Crystal record: TaWRu2Co2 (Imm2)

This crystal was derived from TaNbRu2Co2 (Imm2; itself made from NbCo2 by substitution) by replacing Nb by W.

How was it computed?
Structure relaxed by PBEsol in the program VASP. Also run on that structure: r2SCAN (VASP). Relaxed separately: the machine-learned potential PET-OMat-S.

Computing times, on virtual CPUs of a shared Intel Xeon server
Method | k-points | One run
PBEsol (VASP) | 10×10×10 | 2.8 min on 8 CPUs
r2SCAN (VASP) | 10×10×10 | 7.9 min on 8 CPUs
PET-OMat-S | n/a | under 1 s on 1 CPU
One run is the wall time to compute the 6-atom cell from scratch, at fixed geometry with those k-points, plus any analysis of its bands, orbitals and charges, which differs between methods.

A machine-learned potential finds that this structure, once disturbed, distorts and gains at least 153 meV per atom. The density of states is a broadened average over interpolated bands, and can be 20% or more from the value at the Fermi level itself. The spins were started parallel, and another order may lie lower.

Where are the atoms?
Orthorhombic, Imm2 (No. 44), with a = 4.747 Å, b = 4.957 Å, c = 6.829 Å
Co 4c (0.251, 0, 0.623)
W 2b (1/2, 0, 0.260)
Ru 4d (0, 0.250, 0.375)
Ta 2a (0, 0, 0.994)

What does the calculation predict?
Method | Formation energy (eV/atom) | Spin moment per atom (μB) | Volume per atom (Å³) | Density of states at E_F (states/eV per atom)
PBEsol | 0.003 | 0.11 | 13.39 | 1.44
PET-OMat-S | 0.011 | n/a | 13.82 | n/a
r2SCAN | n/a | 0.62 | n/a | 0.96

It has no band gap in PBEsol, and the states at the Fermi level are mainly Co d and Ru d. In Quantum ESPRESSO, PBEsol gives a spin moment per atom of 0.20 μB.

What is known of its stability?
At 0 K, PET-OMat-S finds it unstable, with imaginary vibration at the zone centre (down to 99i cm⁻¹).